Mg2SbN (R-3m)

Mg2SbN was built from Mg2BiN (R-3m) by replacing Bi by Sb.

Method
The geometry is from r2SCAN (our DFT code, 500 eV cutoff) under symmetry constraints. Values from the hybrid HSE06 (our DFT code) and PBEsol (our DFT code) follow a separate relaxation.

Computing times, on virtual CPUs of a shared AMD EPYC server
Method | k-points | One run
r2SCAN (our DFT code) | 14×14×14 | 58 s on 1 CPU
r2SCAN (VASP) | 14×14×14 | not given
PBEsol (our DFT code) | 14×14×14 | 50 s on 1 CPU
r2SCAN+SOC (our DFT code) | 14×14×14 | 82 s on 2 CPUs
SCAN+rVV10 (VASP) | 14×14×14 | not given
HSE06 (our DFT code) | 11×11×11 | 24 s on 8 CPUs
HSE12+SOC (our DFT code) | 11×11×11 | 90 s on 16 CPUs
RPA@r2SCAN (VASP) | n/a | not given
One run is the wall time to compute the 4-atom cell from scratch, at fixed geometry with those k-points, plus any analysis of its bands, orbitals and charges, which differs between methods. The RPA's time for a cell covers about twenty starts of its program, on the primitive cell and several k-meshes, which count as one run.

A machine-learned potential finds that this structure, once disturbed, distorts and gains at least 10 meV per atom. HSE06 tends to make a metal's bands too wide and its moments too large, so a GGA is often nearer to measurement. The density of states is a broadened average over interpolated bands, and can be 20% or more from the value at the Fermi level itself.

Structure
data_Mg2SbN
_symmetry_space_group_name_H-M 'R-3m'
_symmetry_Int_Tables_number 166
_cell_length_a 3.251
_cell_length_b 3.251
_cell_length_c 21.877
_cell_angle_alpha 90
_cell_angle_beta 90
_cell_angle_gamma 120
loop_
_atom_site_label
_atom_site_fract_x
_atom_site_fract_y
_atom_site_fract_z
N1 0 0 0.5
Mg1 0 0 0.2129
Sb1 0 0 0

Stability
At 0 K, r2SCAN finds no imaginary vibration at the zone centre, though the machine-learned potential PET-OMat-S finds it unstable, with imaginary vibration in a supercell of 64 atoms (down to 55i cm⁻¹). The RPA's numerical error is about 5 meV per atom in a crystal with a clear gap and 15 in one without, or at times three times that, so it doesn't resolve smaller differences. In RPA@r2SCAN (VASP), at the r2SCAN geometry, this crystal's formation energy from the elements is −0.682 eV/atom.

Properties
Property | Method and value
Formation energy (eV/atom) | r2SCAN gives −0.661, HSE06 gives −0.588, PBEsol gives −0.606
Volume per atom (Å³) | r2SCAN gives 16.69, HSE06 gives 16.56, PBEsol gives 16.56
Bulk modulus (GPa) | HSE06 gives 82, PBEsol gives 78
Density of states at E_F (states/eV per atom) | r2SCAN gives 0.11, HSE06 gives 0.09, PBEsol gives 0.13

It has no band gap in r2SCAN, and the states at the Fermi level are mainly Sb p. It has none in HSE06 or HSE12+SOC either. Local-orbital LDA in the program SIESTA disagrees on the formation energy, giving −0.851 eV/atom.